Cubic Mg3PCl3 from first principles

This crystal was derived from Ca3PF3 (Pm-3m; itself made from Mg3NF3 by substitution) by replacing F by Cl, then replacing Ca by Mg.

VASP relaxed the cell in PBEsol, with PBE PAW potentials (Mg, P, Cl), a 450 eV cutoff, Gaussian smearing of 0.02 eV. That geometry also served for G0W0@PBE (VASP) and r2SCAN (Quantum ESPRESSO). A copy was also relaxed with the machine-learned potential PET-OMat-S.

Computing times, on virtual CPUs of a shared server
Method | k-points | One run
PBEsol (VASP) | 4×4×4 | not given
r2SCAN (Quantum ESPRESSO) | 4×4×4 | 4.3 min on 1 CPU
PBE0 (Quantum ESPRESSO) | 3×3×3 | 3.5 min on 6 CPUs
G0W0@PBE (VASP) | 2×2×2 | not given
PET-OMat-S | n/a | under 1 s on 1 CPU
One run is the wall time to compute the 7-atom cell from scratch, at fixed geometry with those k-points, plus any analysis of its bands, orbitals and charges, which differs between methods.

The G0W0@PBE gap is rough, as its k-mesh is coarse. The formation energy's elemental references include orthorhombic P.

The crystal is cubic, Pm-3m (No. 221), with a = 5.188 Å. Its sites are Cl 3d (0, 0, 1/2); P 1b (1/2, 1/2, 1/2); Mg 3c (0, 1/2, 1/2). Mg has 4 Cl at 2.59 and 2 P at 2.59 Å.

At 0 K, PBEsol finds no imaginary vibration at the zone centre.

Property | Method and value
Band gap (eV) | PBEsol gives 2.28, G0W0@PBE gives 3.82, r2SCAN gives 3.05
Formation energy (eV/atom) | PBEsol gives −1.429, PET-OMat-S gives −1.490
Volume per atom (Å³) | PBEsol gives 19.94, PET-OMat-S gives 20.56
Mean static permittivity | PBEsol gives 14.3
Bulk modulus (GPa) | PBEsol gives 57, PET-OMat-S gives 54
Harmonic-mean electron mass (m_e) | PBEsol gives 0.345, r2SCAN gives 0.360
Mean electronic permittivity | PBEsol gives 4.59
Shear modulus (GPa) | PBEsol gives 38, PET-OMat-S gives 36
Debye temperature from elasticity (K) | PBEsol gives 471, PET-OMat-S gives 463
Highest TO phonon at Γ (cm⁻¹) | PBEsol gives 337, PET-OMat-S gives 320

In PBEsol the gap is nearly direct; the valence edge is mainly P p and Cl p; the conduction edge is mainly Mg s.